Crystal record: Sc3Co6AlIn2 (C2/m)

Sc3Co6AlIn2 was modelled from ScCo2In (P4/mmm) by replacing 33.3% of the In by Cd in an ordered pattern, then replacing Cd by Al.

How was it computed?
The geometry is from r2SCAN (500 eV cutoff) under symmetry constraints. Values from the hybrid HSE06, PBEsol and the machine-learned potential PET-OMat-S follow a separate relaxation.

Computing times, on virtual CPUs of a shared AMD EPYC server
Method | k-points | One run
r2SCAN | 6×6×5 | 1.7 min on 1 CPU
PBEsol | 6×6×5 | 78 s on 1 CPU
r2SCAN+rVV10 | 6×6×5 | 76 s on 1 CPU
HSE06 | 6×6×5 | 2.1 min on 6 CPUs
HISS+SOC | 6×6×5 | 13 min on 16 CPUs
PET-OMat-S | n/a | under 1 s on 1 CPU
One run is the wall time to compute the 12-atom cell from scratch, at fixed geometry with those k-points, plus any analysis of its bands, orbitals and charges, which differs between methods.

The properties listed below are for a state with no moment on Co. HSE06 tends to make a metal's bands too wide and its moments too large, so a GGA is often nearer to measurement. The density of states is a broadened average over interpolated bands, and can be 20% or more from the value at the Fermi level itself.

Where are the atoms?
data_Sc3Co6AlIn2
_symmetry_space_group_name_H-M 'C2/m'
_symmetry_Int_Tables_number 12
_cell_length_a 8.707
_cell_length_b 5.966
_cell_length_c 6.746
_cell_angle_alpha 90
_cell_angle_beta 105.43
_cell_angle_gamma 90
loop_
_atom_site_label
_atom_site_fract_x
_atom_site_fract_y
_atom_site_fract_z
Sc1 0.1671 0 0.1696
Sc2 0 0.5 0.5
Co1 0.4208 0.2577 0.1772
Co2 0.25 0.25 0.5
Al1 0 0 0.5
In1 0.6664 0 0.1641

What does the calculation predict?
Property | r2SCAN | HSE06 | PBEsol | PET-OMat-S
Formation energy (eV/atom) | −0.186 | −0.078 | −0.305 | −0.280
Volume per atom (Å³) | 14.07 | 14.00 | 13.83 | 14.46
Bulk modulus (GPa) | n/a | n/a | 150 | 132
Density of states within 0.4 eV of E_F (states/eV per atom) | 0.42 | 0.20 | 0.49 | n/a
Shear modulus (GPa) | n/a | n/a | 74 | 62
Debye temperature from elasticity (K) | n/a | n/a | 436 | 401
Highest phonon at Γ (cm⁻¹) | 323 | n/a | 324 | 308

It has no band gap in r2SCAN, and the states at the Fermi level are mainly Co d. It has none in HSE06 either.

What is known of its stability?
At 0 K, r2SCAN finds no imaginary vibration at the zone centre.